Computed properties of Cs2Pt2NiSe4 (Fmmm)

The starting structure is a calculated one from the Open Quantum Materials Database.

The geometry is from r2SCAN (our DFT code, 500 eV cutoff) under symmetry constraints. Single-point runs followed with the hybrid HSE06 (VASP) and PBEsol+U (VASP; U = 6.2 eV on Ni d). Values from PBEsol (our DFT code) follow a separate relaxation.

Computing times, on virtual CPUs of a shared AMD EPYC server
Method | k-points | One run
r2SCAN (our DFT code) | 5×5×5 | 79 s on 1 CPU
r2SCAN (VASP) | 5×5×5 | not given
PBEsol (our DFT code) | 5×5×5 | 45 s on 1 CPU
PBEsol+U (VASP) | 5×5×5 | not given
r2SCAN+rVV10 (our DFT code) | 5×5×5 | 48 s on 1 CPU
HSE06 (VASP) | 3×3×3 | not given
HSE12s (VASP) | 3×3×3 | not given
HSE06 (our DFT code) | 3×3×3 | 49 s on 2 CPUs
One run is the wall time to compute the 9-atom cell from scratch, at fixed geometry with those k-points, plus any analysis of its bands, orbitals and charges, which differs between methods.

The properties listed below are for a state with no moment on Ni. Spin-orbit coupling is left out of the properties listed below, though the crystal holds Pt.

data_Cs2Pt2NiSe4
_symmetry_space_group_name_H-M 'Fmmm'
_symmetry_Int_Tables_number 69
_cell_length_a 6.731
_cell_length_b 10.755
_cell_length_c 14.53
_cell_angle_alpha 90
_cell_angle_beta 90
_cell_angle_gamma 90
loop_
_atom_site_label
_atom_site_fract_x
_atom_site_fract_y
_atom_site_fract_z
Ni1 0 0 0
Se1 0 0.1629 0.1068
Cs1 0 0 0.3488
Pt1 0.25 0.25 0

Band gap (eV): r2SCAN gives 1.03, HSE06 gives 2.02, PBEsol gives 0.71, PBEsol+U gives 0.81
Formation energy (eV/atom): r2SCAN gives −0.827, PBEsol gives −0.687
Volume per atom (Å³): r2SCAN gives 29.22, PBEsol gives 28.07
Bulk modulus (GPa): PBEsol gives 21
Harmonic-mean electron mass (m_e): PBEsol gives 1.291, PBEsol+U gives 0.597
Harmonic-mean hole mass (m_e): r2SCAN gives 1.25, PBEsol gives 1.00, PBEsol+U gives 0.93
Shear modulus (GPa): PBEsol gives 8

In r2SCAN the gap is direct; the valence edge is mainly Se p and Pt d; the conduction edge is mainly Ni d and Se p. HLE16 in the program VASP disagrees on the harmonic-mean electron mass, giving 2.394 m_e.

At 0 K, PBEsol finds no imaginary vibration at the zone centre.